Relaxed structures: Pd6GeSi2

In Pd6GeSi2, every Pd atom was replaced by Co, Ni or Ru. Each began in the structure of Pd6GeSi2, and the atoms and the lattice relaxed within its symmetry.

Ni6GeSi2 (P-62m), relaxed in LDA (GPAW):
{"group": "P-62m", "cell": {"a": 6.385, "c": 2.723}, "sites": [["Ge", "1b", 0, 0, 0.5], ["Ni", "3f", 0, 0.2976, 0], ["Ni", "3g", 0, 0.624, 0.5], ["Si", "2c", "1/3", "2/3", 0]]}

Co6GeSi2 (P-62m), held on the lattice of Pd6GeSi2, spin-polarized, relaxed in PBE (VASP):
{"group": "P-62m", "cell": {"a": 6.612, "c": 3.52}, "sites": [["Co", "3f", 0, 0.2779, 0], ["Co", "3g", 0, 0.5948, 0.5], ["Ge", "1b", 0, 0, 0.5], ["Si", "2c", "1/3", "2/3", 0]]}
